Relaxed structures: Fe3P

One point defect at a time was put into Fe3P: Fe-on-P antisite; Fe vacancy (next to 10 Fe and 4 P); P-on-Fe antisite (next to 12 Fe and 2 P). The perfect cell has 32 atoms. Its lattice was held, and the atoms relaxed.

Fe3P (I-4), spin-polarized, relaxed in PBEsol:
{"group": "I-4", "cell": {"a": 8.897, "c": 4.314}, "sites": [["Fe", "8g", 0.0306, 0.3619, 0.0122], ["Fe", "8g", 0.0779, 0.8939, 0.2325], ["Fe", "8g", 0.1714, 0.7794, 0.7565], ["P", "8g", 0.0442, 0.2905, 0.5078]]}

A neutral Fe-on-P antisite in Fe3P (I-4), 32-atom cell, spin-polarized, relaxed in PBEsol:
32
Lattice="-4.4484 -4.4484 -2.1568 4.4484 -4.4484 -2.1568 0 0 8.6273" pbc="T T T"
Fe -1.529 -6.954 -3.213
P -1.87 -4.833 -2.187
Fe 0.228 -5.682 -2.07
Fe -0.696 -7.965 -1.146
Fe 3.5 -5.153 -0.999
Fe -3.519 -3.743 -1.008
Fe 1.234 -4.173 -0.061
P 0.383 -6.311 0.045
Fe -1.236 -4.711 -0.036
P -0.387 -2.584 0.025
Fe -2.492 -2.901 1.043
Fe -1.529 -6.944 1.115
Fe 2.488 -5.987 1.054
Fe 1.526 -1.954 1.11
P -1.867 -4.84 2.131
P 1.87 -4.059 2.107
Fe 0.27 -5.672 2.209
Fe -0.278 -3.22 2.199
Fe -0.672 -7.941 3.162
Fe 0.701 -0.942 3.162
Fe 3.513 -5.15 3.318
Fe -3.493 -3.758 3.308
Fe 1.233 -4.172 4.216
Fe -1.224 -4.712 4.261
P 0.406 -6.282 4.369
P -0.379 -2.591 4.352
Fe 2.478 -5.958 5.375
Fe -2.491 -2.913 5.371
Fe 1.544 -1.998 5.415
Fe 1.875 -4.058 6.408
Fe -0.298 -3.228 6.529
Fe 0.712 -0.961 7.455

A neutral Fe vacancy (next to 10 Fe and 4 P) in Fe3P (I-4), 32-atom cell, spin-polarized, relaxed in PBEsol:
31
Lattice="-4.4484 -4.4484 -2.1568 4.4484 -4.4484 -2.1568 0 0 8.6273" pbc="T T T"
Fe -1.524 -6.927 -3.206
Fe 0.289 -5.687 -2.105
P -1.815 -4.837 -2.133
Fe -0.713 -7.922 -1.139
Fe 3.508 -5.156 -1.006
Fe -3.489 -3.767 -0.994
P 0.362 -6.279 0.028
Fe 1.194 -4.176 -0.048
P -0.436 -2.658 0.048
Fe -2.494 -2.934 1.048
Fe -1.544 -6.913 1.102
Fe 2.487 -5.984 1.051
Fe 1.522 -1.93 1.115
P -1.829 -4.824 2.036
P 1.853 -4.061 2.111
Fe 0.273 -5.684 2.199
Fe -0.258 -3.215 2.222
Fe -0.707 -7.965 3.152
Fe 0.699 -0.912 3.164
Fe 3.502 -5.137 3.311
Fe -3.498 -3.754 3.299
Fe -1.241 -4.724 4.244
P 0.398 -6.319 4.343
Fe 1.227 -4.179 4.259
P -0.379 -2.579 4.35
Fe 2.491 -5.992 5.375
Fe -2.48 -2.949 5.365
Fe 1.543 -1.941 5.41
P 1.847 -4.055 6.449
Fe -0.263 -3.209 6.524
Fe 0.702 -0.961 7.497

A neutral P-on-Fe antisite (next to 12 Fe and 2 P) in Fe3P (I-4), 32-atom cell, spin-polarized, relaxed in PBEsol:
32
Lattice="-4.4484 -4.4484 -2.1568 4.4484 -4.4484 -2.1568 0 0 8.6273" pbc="T T T"
Fe -1.504 -6.966 -3.184
P -1.824 -4.906 -2.204
Fe 0.309 -5.71 -2.058
P -0.414 -7.99 -1.637
Fe -3.411 -3.749 -1.13
Fe 3.472 -5.155 -1.033
Fe -1.238 -4.74 -0.034
Fe 1.193 -4.167 -0.02
P -0.427 -2.594 0.042
P 0.397 -6.292 0.105
Fe -1.542 -6.956 1.117
Fe 2.463 -5.971 1.083
Fe -2.5 -2.927 1.078
Fe 1.49 -1.96 1.164
P -1.897 -4.839 2.13
P 1.856 -4.067 2.148
Fe 0.235 -5.644 2.234
Fe -0.288 -3.194 2.234
Fe -0.695 -7.96 3.17
Fe 0.627 -0.863 3.229
Fe 3.473 -5.135 3.348
Fe -3.524 -3.735 3.356
P 0.389 -6.291 4.338
Fe -1.243 -4.713 4.259
Fe 1.201 -4.169 4.286
P -0.385 -2.558 4.368
Fe 2.485 -5.968 5.36
Fe -2.473 -2.923 5.354
Fe 1.515 -1.954 5.438
P 1.849 -4.041 6.45
Fe -0.293 -3.24 6.537
Fe 0.701 -0.972 7.49
